Relaxed structures: KLiBi2O6

A uniaxial stress strained KLiBi2O6 along [1-100]. Positive strain is tensile. The atoms and the rest of the lattice relaxed, so that the only stress is the imposed one.

KLiBi2O6 (R32), -1% uniaxial strain along [1-100], relaxed in PBEsol (VASP):
{"group": "C2", "cell": {"a": 9.852, "b": 5.758, "c": 5.782, "beta": 124.41}, "sites": [["Bi", "4c", 0.2483, 0.5002, 0.2448], ["K", "2b", 0, 0.4988, 0.5], ["Li", "2a", 0, 0.9996, 0], ["O", "2a", 0, 0.3763, 0], ["O", "2b", 0, 0.0694, 0.5], ["O", "4c", 0.1876, 0.8114, 0.9995], ["O", "4c", 0.2166, 0.7163, 0.5011]]}

KLiBi2O6 (R32), -2% uniaxial strain along [1-100], relaxed in PBEsol (VASP):
{"group": "C2", "cell": {"a": 9.752, "b": 5.772, "c": 5.767, "beta": 123.91}, "sites": [["Bi", "4c", 0.2483, 0.5005, 0.2446], ["K", "2b", 0, 0.4973, 0.5], ["Li", "2a", 0, 0.9995, 0], ["O", "2a", 0, 0.3757, 0], ["O", "2b", 0, 0.07, 0.5], ["O", "4c", 0.1865, 0.8113, 0.9991], ["O", "4c", 0.2175, 0.7169, 0.5021]]}

KLiBi2O6 (R32), -3% uniaxial strain along [1-100], relaxed in PBEsol (VASP):
{"group": "C2", "cell": {"a": 9.653, "b": 5.786, "c": 5.753, "beta": 123.41}, "sites": [["Bi", "4c", 0.2482, 0.5007, 0.2443], ["K", "2b", 0, 0.496, 0.5], ["Li", "2a", 0, 0.9993, 0], ["O", "2a", 0, 0.3746, 0], ["O", "2b", 0, 0.0706, 0.5], ["O", "4c", 0.1854, 0.8111, 0.9986], ["O", "4c", 0.2181, 0.7179, 0.5025]]}

KLiBi2O6 (R32), -3% uniaxial strain along [1-100], other dimensions held, relaxed in PBEsol (VASP):
{"group": "C2", "cell": {"a": 9.653, "b": 5.745, "c": 5.741, "beta": 124.08}, "sites": [["Bi", "4c", 0.2487, 0.4973, 0.248], ["K", "2b", 0, 0.5125, 0.5], ["Li", "2a", 0, 0.9327, 0], ["O", "2a", 0, 0.3623, 0], ["O", "2b", 0, 0.09, 0.5], ["O", "4c", 0.1782, 0.7678, 0.948], ["O", "4c", 0.1901, 0.7862, 0.4081]]}
